Relaxed structures: InAlO3

Biaxial strain was applied to InAlO3 in the (0001) plane. Positive strain is tensile. The atoms and the rest of the lattice relaxed, so that the only stress is the imposed one.

InAlO3 (R32), -0.5% biaxial strain in the (0001) plane, relaxed in PBEsol (Quantum ESPRESSO):
{"group": "R32", "cell": {"a": 5.163, "c": 13.646}, "sites": [["Al", "6c", 0, 0, 0.1029], ["In", "6c", 0, 0, 0.3929], ["O", "9d", 0, 0.73, 0], ["O", "9e", 0, 0.3382, 0.5]]}

InAlO3 (R32), +0.5% biaxial strain in the (0001) plane, relaxed in PBEsol (Quantum ESPRESSO):
{"group": "R32", "cell": {"a": 5.215, "c": 13.534}, "sites": [["Al", "6c", 0, 0, 0.1033], ["In", "6c", 0, 0, 0.3918], ["O", "9d", 0, 0.7305, 0], ["O", "9e", 0, 0.3375, 0.5]]}

InAlO3 (R32), +1% biaxial strain in the (0001) plane, relaxed in PBEsol (Quantum ESPRESSO):
{"group": "R32", "cell": {"a": 5.24, "c": 13.48}, "sites": [["Al", "6c", 0, 0, 0.1035], ["In", "6c", 0, 0, 0.3912], ["O", "9d", 0, 0.7307, 0], ["O", "9e", 0, 0.3372, 0.5]]}

InAlO3 (R32), +1% biaxial strain in the (0001) plane, other dimensions held, relaxed in PBEsol (Quantum ESPRESSO):
{"group": "R32", "cell": {"a": 5.24, "c": 13.603}, "sites": [["Al", "6c", 0, 0, 0.1032], ["In", "6c", 0, 0, 0.3918], ["O", "9d", 0, 0.7304, 0], ["O", "9e", 0, 0.3373, 0.5]]}
